Tetragonal Hf3Ga2 from first principles

Hf3Ga2 was built from Nb3B2 (P4/mbm) by replacing Nb by Hf, then replacing B by Ga.

r2SCAN: meta-GGA DFT (our DFT code), gave the structure
HSE06: hybrid DFT (our DFT code), at the r2SCAN geometry
PBEsol: plane-wave DFT (GPAW), relaxed for itself
PET-OMat-S: machine-learned potential, relaxed for itself

Computing times, on virtual CPUs of a shared AMD EPYC server
Method | k-points | One run
r2SCAN (our DFT code) | 5×5×9 | 70 s on 1 CPU
r2SCAN (VASP) | 5×5×9 | not given
PBEsol (GPAW) | 5×5×9 | not given
LAK (VASP) | 5×5×9 | not given
MS1 (VASP) | 5×5×9 | not given
HSE06 (our DFT code) | 5×5×9 | 63 s on 12 CPUs
PET-OMat-S | n/a | under 1 s on 1 CPU
One run is the wall time to compute the 10-atom cell from scratch, at fixed geometry with those k-points, plus any analysis of its bands, orbitals and charges, which differs between methods.

HSE06 tends to make a metal's bands too wide and its moments too large, so a GGA is often nearer to measurement. The density of states is a broadened average over interpolated bands, and can be 20% or more from the value at the Fermi level itself.

data_Hf3Ga2
_symmetry_space_group_name_H-M 'P4/mbm'
_symmetry_Int_Tables_number 127
_cell_length_a 7.226
_cell_length_b 7.226
_cell_length_c 3.66
_cell_angle_alpha 90
_cell_angle_beta 90
_cell_angle_gamma 90
loop_
_atom_site_label
_atom_site_fract_x
_atom_site_fract_y
_atom_site_fract_z
Ga1 0.1237 0.3763 0
Hf1 0 0 0
Hf2 0.324 0.176 0.5

Property | r2SCAN | HSE06 | PBEsol | PET-OMat-S
Formation energy (eV/atom) | −0.515 | n/a | −0.471 | −0.442
Volume per atom (Å³) | 19.11 | n/a | 18.85 | 19.39
Bulk modulus (GPa) | n/a | n/a | n/a | 122
Density of states at E_F (states/eV per atom) | 1.00 | 0.81 | 1.01 | n/a

It has no band gap in r2SCAN, and the states at the Fermi level are mainly Hf d. It has none in HSE06 either.

At 0 K, PET-OMat-S finds a vibration that is very soft or unstable.